Computed properties of Ti2Re2S7Se (P3m1)

This crystal was derived from Mo2Re2S7Se (P3m1; itself made from MoS2 by substitution) by replacing Mo by Ti.

Method
Structure relaxed by PBE+D3(BJ) in the program GPAW.

Computing times, on virtual CPUs of a shared server
Method | k-points | One run
PBE+D3(BJ) (GPAW) | 11×11×1 | 1.6 min on 8 CPUs
One run is the wall time to compute the 12-atom cell from scratch, at fixed geometry with those k-points, plus any analysis of its bands, orbitals and charges, which differs between methods.

A machine-learned potential finds that this structure, once disturbed, distorts and gains at least 27 meV per atom. The density of states is a broadened average over interpolated bands, and can be 20% or more from the value at the Fermi level itself. The orbitals' densities at the program's own Fermi level add up to more than the PBE+D3(BJ) density of states. Two such values in three are over 10% too low, and some by half. The formation energy's elemental references include the S8 molecule.

Structure
The crystal is trigonal (P3m1). Its primitive cell in extended XYZ format, in Å:
12
Lattice="1.624 -2.8128 0 1.624 2.8128 0 0 0 23.3718" pbc="T T T"
S 0 0 7.203
S 1.624 -0.938 4.473
S 0 0 10.238
S 1.624 -0.938 1.483
S 0 0 18.889
S 1.624 -0.938 16.118
S 1.624 -0.938 13.082
Se 0 0 22.082
Ti 1.624 -0.938 8.742
Ti 0 0 14.582
Re 0 0 2.987
Re 1.624 -0.938 20.352

Properties
Method | Formation energy (eV/atom) | Volume per atom (Å³) | Density of states within 0.4 eV of E_F (states/eV per atom)
PBE+D3(BJ) | −0.813 | 17.79 | 0.57

It has no band gap in PBE+D3(BJ), and the states at the Fermi level are mainly Re d and Ti d.